Crystal record: Cd2SnCuO4 (Imm2)

Cd2SnCuO4 was built from Cd2SnZnO4 (Imm2; itself made from SnO by substitution) by replacing Zn by Cu.

We optimised the atoms and lattice with plane-wave r2SCAN in VASP, keeping the symmetry. For comparison we relaxed it with PBEsol (VASP) and the machine-learned potential MACE-MPA-0.

Computing times, on virtual CPUs of a shared Intel Xeon server
Method | k-points | One run
r2SCAN (VASP) | 9×9×9 | not given
r2SCAN (GPAW) | 9×9×9 | 9.6 min on 8 CPUs
PBEsol (VASP) | 9×9×9 | not given
r2SCAN+D3(BJ) (VASP) | 9×9×9 | not given
MN15-L (VASP) | 9×9×9 | not given
MACE-MPA-0 | n/a | under 1 s on 1 CPU
One run is the wall time to compute the 8-atom cell from scratch, at fixed geometry with those k-points, plus any analysis of its bands, orbitals and charges, which differs between methods.

A machine-learned potential finds that this structure, once disturbed, distorts and gains at least 95 meV per atom. The density of states is a broadened average over interpolated bands, and can be 20% or more from the value at the Fermi level itself.

The crystal is orthorhombic (Imm2). Its primitive cell in fractional coordinates:
a, b, c = 5.573, 5.573, 5.573 Å; α, β, γ = 119.66°, 117.01°, 92.92°
O 0.0371 0.5073 0.0217
O 0.4856 0.5073 0.4702
O 0.4856 0.0154 0.9783
O 0.0371 0.0154 0.5298
Cu 0.2856 0.7856 0.5
Cd 0.8708 0.3708 0.5
Cd 0.6719 0.6719 0
Sn 0.1263 0.1263 0

Property | Method and value
Formation energy (eV/atom) | r2SCAN gives −0.938, PBEsol gives −0.839, MACE-MPA-0 gives −0.938
Volume per atom (Å³) | r2SCAN gives 15.65, PBEsol gives 15.10, MACE-MPA-0 gives 16.27
Density of states at E_F (states/eV per atom) | r2SCAN gives 0.23, PBEsol gives 0.25

It has no band gap in r2SCAN, and the states at the Fermi level are mainly Cu d and O p. Local-orbital LDA in the program SIESTA disagrees on the volume per atom, giving 13.34 Å³. The hybrid HSE06 in the program VASP has no result, as it failed a test of convergence.

At 0 K, MACE-MPA-0 finds it unstable against strain.